Tetragonal Ni5GeSi from first principles

The starting structure is a calculated one from the Alexandria database (agm005783362).

We optimised the atoms and lattice with plane-wave r2SCAN in our DFT code, keeping the symmetry. For comparison we relaxed it with the hybrid HSE06 (our DFT code) and PBEsol (our DFT code).

Computing times, on virtual CPUs of a shared AMD EPYC server
Method | k-points | One run
r2SCAN (our DFT code) | 10×10×6 | 46 s on 1 CPU
PBEsol (our DFT code) | 10×10×6 | 34 s on 1 CPU
r2SCAN+rVV10 (our DFT code) | 10×10×6 | 31 s on 1 CPU
TM (VASP) | 10×10×6 | not given
HSE06 (our DFT code) | 8×8×5 | 39 s on 4 CPUs
One run is the wall time to compute the 7-atom cell from scratch, at fixed geometry with those k-points, plus any analysis of its bands, orbitals and charges, which differs between methods.

The properties listed below are for a state with no moment on Ni. The resistivity is only the part that phonons cause in a perfect, ordered crystal, by the Boltzmann equation with harmonic phonons and no thermal expansion. In tests, half of 74 compounds measured 1.1 to 2 times r2SCAN's value, or 1.2 to 2.1 times PBEsol's, in part from their defects. A quarter measured more, carbides often several times as much, and a few about a third less than was computed. The mean over directions is the inverse of the mean conductivity, and is near a polycrystal's value. HSE06 tends to make a metal's bands too wide and its moments too large, so a GGA is often nearer to measurement.

The crystal is tetragonal (P4/mmm). Its primitive cell in POSCAR format:
Ni5GeSi
1.0
3.618 0 0
0 3.618 0
0 0 6.1352
Si Ni Ge
1 5 1
Direct
0 0 0.5
0 0 0
0 0.5 0.2789
0 0.5 0.7211
0.5 0 0.2789
0.5 0 0.7211
0.5 0.5 0

Formation energy (eV/atom): r2SCAN gives −0.322, HSE06 gives −0.355, PBEsol gives −0.395
Volume per atom (Å³): r2SCAN gives 11.47, HSE06 gives 11.41, PBEsol gives 11.40
Resistivity from phonons at 300 K (mean over directions), in μΩ cm: r2SCAN gives 15.5, PBEsol gives 15.5
Bulk modulus (GPa): PBEsol gives 206

It has no band gap in r2SCAN, and the states at the Fermi level are mainly Ni d. It has none in HSE06 either. Local-orbital BLYP in the program SIESTA disagrees on the volume per atom, giving 12.48 Å³.

At 0 K, r2SCAN finds no imaginary vibration in a supercell of 224 atoms.